Relaxed structures: CuInS2

In CuInS2, one In atom in 8 was replaced by P, Re or Ir. All runs used one cell of 32 atoms, in which the atoms and the lattice relaxed.

P substituting for In in CuInS2 (P-4m2), 1 in 8, relaxed in r2SCAN:
{"group": "I-42m", "cell": {"a": 11.07, "c": 10.999}, "sites": [["Cu", "16j", 0.0004, 0.2477, 0.2513], ["In", "2a", 0, 0, 0], ["In", "4c", 0, 0.5, 0], ["In", "8i", 0.2468, 0.2468, 0.4999], ["P", "2b", 0, 0, 0.5], ["S", "8i", 0.1208, 0.1208, 0.3612], ["S", "8i", 0.1264, 0.1264, 0.8629], ["S", "16j", 0.125, 0.3747, 0.1394]]}

P substituting for In in CuInS2 (P-4m2), 1 in 8, relaxed in PBEsol:
{"group": "I-42m", "cell": {"a": 10.983, "c": 10.921}, "sites": [["Cu", "16j", 0.0002, 0.2479, 0.7486], ["In", "2a", 0, 0, 0], ["In", "4c", 0, 0.5, 0], ["In", "8i", 0.2464, 0.2464, 0.5], ["P", "2b", 0, 0, 0.5], ["S", "8i", 0.1199, 0.1199, 0.3598], ["S", "8i", 0.1266, 0.1266, 0.8609], ["S", "16j", 0.1248, 0.3744, 0.1416]]}

P substituting for In in CuInS2 (P-4m2), 1 in 8, relaxed in r2SCAN+rVV10:
{"group": "I-42m", "cell": {"a": 11.023, "c": 10.95}, "sites": [["Cu", "16j", 0.0002, 0.2478, 0.2512], ["In", "2a", 0, 0, 0], ["In", "4c", 0, 0.5, 0], ["In", "8i", 0.2465, 0.2465, 0.4999], ["P", "2b", 0, 0, 0.5], ["S", "8i", 0.1206, 0.1206, 0.3606], ["S", "8i", 0.1266, 0.1266, 0.8627], ["S", "16j", 0.125, 0.3747, 0.1399]]}

Re substituting for In in CuInS2 (P-4m2), 1 in 8, relaxed in r2SCAN:
{"group": "I-42m", "cell": {"a": 11.075, "c": 10.868}, "sites": [["Cu", "16j", 0.0036, 0.2465, 0.2539], ["In", "2a", 0, 0, 0], ["In", "4c", 0, 0.5, 0], ["In", "8i", 0.2481, 0.2481, 0.498], ["Re", "2b", 0, 0, 0.5], ["S", "8i", 0.1146, 0.1146, 0.3703], ["S", "8i", 0.1251, 0.1251, 0.8601], ["S", "16j", 0.1252, 0.374, 0.1408]]}

Re substituting for In in CuInS2 (P-4m2), 1 in 8, relaxed in PBEsol:
{"group": "I-42m", "cell": {"a": 10.999, "c": 10.78}, "sites": [["Cu", "16j", 0.0037, 0.2467, 0.2538], ["In", "2a", 0, 0, 0], ["In", "4c", 0, 0.5, 0], ["In", "8i", 0.2487, 0.2487, 0.4978], ["Re", "2b", 0, 0, 0.5], ["S", "8i", 0.1139, 0.1139, 0.3697], ["S", "8i", 0.1247, 0.1247, 0.8575], ["S", "16j", 0.1254, 0.3739, 0.1432]]}

Re substituting for In in CuInS2 (P-4m2), 1 in 8, relaxed in r2SCAN+rVV10:
{"group": "I-42m", "cell": {"a": 11.032, "c": 10.813}, "sites": [["Cu", "16j", 0.0039, 0.2467, 0.2536], ["In", "2a", 0, 0, 0], ["In", "4c", 0, 0.5, 0], ["In", "8i", 0.2482, 0.2482, 0.4977], ["Re", "2b", 0, 0, 0.5], ["S", "8i", 0.1146, 0.1146, 0.3698], ["S", "8i", 0.125, 0.125, 0.8596], ["S", "16j", 0.1254, 0.3741, 0.1412]]}

Ir substituting for In in CuInS2 (P-4m2), 1 in 8, spin-polarized, relaxed in r2SCAN:
{"group": "I-42m", "cell": {"a": 11.037, "c": 10.935}, "sites": [["Cu", "16j", 0.0044, 0.2463, 0.2517], ["In", "2a", 0, 0, 0], ["In", "4c", 0, 0.5, 0], ["In", "8i", 0.2452, 0.2452, 0.4972], ["Ir", "2b", 0, 0, 0.5], ["S", "8i", 0.1152, 0.1152, 0.3662], ["S", "8i", 0.1262, 0.1262, 0.8618], ["S", "16j", 0.125, 0.3736, 0.64]]}

Ir substituting for In in CuInS2 (P-4m2), 1 in 8, spin-polarized, relaxed in PBEsol (doubtful):
{"group": "I-42m", "cell": {"a": 10.934, "c": 10.889}, "sites": [["Cu", "16j", 0.004, 0.2463, 0.25], ["In", "2a", 0, 0, 0], ["In", "4c", 0, 0.5, 0], ["In", "8i", 0.243, 0.243, 0.4967], ["Ir", "2b", 0, 0, 0.5], ["S", "8i", 0.1117, 0.1117, 0.3634], ["S", "8i", 0.1271, 0.1271, 0.8609], ["S", "16j", 0.1248, 0.3728, 0.6424]]}

Ir substituting for In in CuInS2 (P-4m2), 1 in 8, spin-polarized, relaxed in r2SCAN+rVV10:
{"group": "I-42m", "cell": {"a": 10.992, "c": 10.883}, "sites": [["Cu", "16j", 0.0044, 0.2465, 0.2513], ["In", "2a", 0, 0, 0], ["In", "4c", 0, 0.5, 0], ["In", "8i", 0.2449, 0.2449, 0.4971], ["Ir", "2b", 0, 0, 0.5], ["S", "8i", 0.1151, 0.1151, 0.3655], ["S", "8i", 0.1263, 0.1263, 0.8615], ["S", "16j", 0.1249, 0.3735, 0.6405]]}
